Relaxed structures: ZrWC2

In ZrWC2, every W atom was replaced by Mo, Hf or Ta. Each began in the structure of ZrWC2, and the atoms and the lattice relaxed within its symmetry.

ZrWC2 (P-6m2), relaxed in PW91 (Quantum ESPRESSO):
{"group": "P-6m2", "cell": {"a": 3.124, "c": 5.442}, "sites": [["C", "2i", "2/3", "1/3", 0.2709], ["W", "1d", "1/3", "2/3", 0.5], ["Zr", "1a", 0, 0, 0]]}

ZrMoC2 (P-6m2), relaxed in PW91 (Quantum ESPRESSO):
{"group": "P-6m2", "cell": {"a": 3.128, "c": 5.423}, "sites": [["C", "2i", "2/3", "1/3", 0.2716], ["Mo", "1d", "1/3", "2/3", 0.5], ["Zr", "1a", 0, 0, 0]]}

ZrMoC2 (P-6m2), relaxed in r2SCAN (our DFT code):
{"group": "P-6m2", "cell": {"a": 3.118, "c": 5.417}, "sites": [["C", "2i", "2/3", "1/3", 0.2711], ["Mo", "1d", "1/3", "2/3", 0.5], ["Zr", "1a", 0, 0, 0]]}

ZrHfC2 (P-6m2), relaxed in PW91 (Quantum ESPRESSO):
{"group": "P-6m2", "cell": {"a": 3.355, "c": 5.252}, "sites": [["C", "2i", "2/3", "1/3", 0.2545], ["Hf", "1d", "1/3", "2/3", 0.5], ["Zr", "1a", 0, 0, 0]]}

ZrHfC2 (P-6m2), relaxed in r2SCAN (our DFT code):
{"group": "P-6m2", "cell": {"a": 3.345, "c": 5.257}, "sites": [["C", "2i", "2/3", "1/3", 0.2552], ["Hf", "1d", "1/3", "2/3", 0.5], ["Zr", "1a", 0, 0, 0]]}

ZrTaC2 (P-6m2), relaxed in PBEsol (our DFT code):
{"group": "P-6m2", "cell": {"a": 3.195, "c": 5.302}, "sites": [["C", "2i", "2/3", "1/3", 0.2644], ["Ta", "1d", "1/3", "2/3", 0.5], ["Zr", "1a", 0, 0, 0]]}

ZrTaC2 (P-6m2), relaxed in PW91 (Quantum ESPRESSO):
{"group": "P-6m2", "cell": {"a": 3.218, "c": 5.365}, "sites": [["C", "2i", "2/3", "1/3", 0.2643], ["Ta", "1d", "1/3", "2/3", 0.5], ["Zr", "1a", 0, 0, 0]]}

ZrTaC2 (P-6m2), relaxed in r2SCAN (our DFT code):
{"group": "P-6m2", "cell": {"a": 3.208, "c": 5.367}, "sites": [["C", "2i", "2/3", "1/3", 0.2644], ["Ta", "1d", "1/3", "2/3", 0.5], ["Zr", "1a", 0, 0, 0]]}

ZrTaC2 (P-6m2), held on the lattice of ZrWC2, relaxed in PBEsol (our DFT code):
{"group": "P-6m2", "cell": {"a": 3.097, "c": 5.391}, "sites": [["C", "2i", "2/3", "1/3", 0.263], ["Ta", "1d", "1/3", "2/3", 0.5], ["Zr", "1a", 0, 0, 0]]}

ZrTaC2 (P-6m2), held on the lattice of ZrWC2, relaxed in PW91 (Quantum ESPRESSO):
{"group": "P-6m2", "cell": {"a": 3.124, "c": 5.442}, "sites": [["C", "2i", "2/3", "1/3", 0.2631], ["Ta", "1d", "1/3", "2/3", 0.5], ["Zr", "1a", 0, 0, 0]]}

ZrTaC2 (P-6m2), held on the lattice of ZrWC2, relaxed in r2SCAN (our DFT code):
{"group": "P-6m2", "cell": {"a": 3.113, "c": 5.432}, "sites": [["C", "2i", "2/3", "1/3", 0.2631], ["Ta", "1d", "1/3", "2/3", 0.5], ["Zr", "1a", 0, 0, 0]]}
